Crystal record: Nb8As3P5 (Pmm2)

The starting structure is that of NbP (I4_1md), with 3/8 of the P replaced by As in one ordered arrangement.

We optimised the atoms and lattice with plane-wave r2SCAN in our DFT code, keeping the symmetry. For comparison we relaxed it with PBEsol (our DFT code), the machine-learned potential PET-MAD-S 1.6 and the hybrid HSE06 (our DFT code).

Computing times, on virtual CPUs of a shared AMD EPYC server
Method | k-points | One run
r2SCAN (our DFT code) | 9×9×2 | 1.7 min on 2 CPUs
r2SCAN (VASP) | 9×9×2 | not given
PBEsol (our DFT code) | 9×9×2 | 2 min on 1 CPU
r2SCAN+SOC (our DFT code) | 9×9×2 | 3.6 min on 6 CPUs
r2SCAN-L (VASP) | 9×9×2 | not given
HSE06 (our DFT code) | 9×9×2 | 2.2 min on 8 CPUs
HSEsol (our DFT code) | 9×9×2 | 2.6 min on 8 CPUs
PET-MAD-S 1.6 | n/a | under 1 s on 1 CPU
PBEsol+DMFT (w2dynamics) | 10×10×2 | not given
One run is the wall time to compute the 16-atom cell from scratch, at fixed geometry with those k-points, plus any analysis of its bands, orbitals and charges, which differs between methods. DMFT's k-points and times are for primitive cells, which can have fewer atoms, and one run covers its bands and all the iterations of its loop.

The formation energy's elemental references include orthorhombic P. HSE06 tends to make a metal's bands too wide and its moments too large, so a GGA is often nearer to measurement. The density of states is a broadened average over interpolated bands, and can be 20% or more from the value at the Fermi level itself. The k-mesh alone can make changes of about 3% in the density of states, so its trend here is hardly resolved.

Orthorhombic, Pmm2 (No. 25), with a = 3.376 Å, b = 3.387 Å, c = 23.194 Å
P 1a (0, 0, 0.9539), 1c (1/2, 0, 0.8316), 1d (1/2, 1/2, 0.7094), 1b (0, 1/2, 0.5872), 1c (1/2, 0, 0.3356)
As 1a (0, 0, 0.4614), 1d (1/2, 1/2, 0.2096), 1b (0, 1/2, 0.0800)
Nb 1a (0, 0, 0.7495), 1b (0, 1/2, 0.8718), 1d (1/2, 1/2, 0.5056), 1c (1/2, 0, 0.6274), 1a (0, 0, 0.2539), 1b (0, 1/2, 0.3752), 1d (1/2, 1/2, 0.9935), 1c (1/2, 0, 0.1238)

Formation energy (eV/atom): r2SCAN gives −0.983, PBEsol gives −0.966, PET-MAD-S 1.6 gives −0.983, HSE06 gives −1.058
Bulk modulus (GPa): PBEsol gives 193, PET-MAD-S 1.6 gives 165
Density of states within 0.4 eV of E_F (states/eV per atom): r2SCAN gives 0.25, PBEsol gives 0.28, HSE06 gives 0.17
Shear modulus (GPa): PBEsol gives 108, PET-MAD-S 1.6 gives 95

At 0 K, PBEsol finds no imaginary vibration at the zone centre.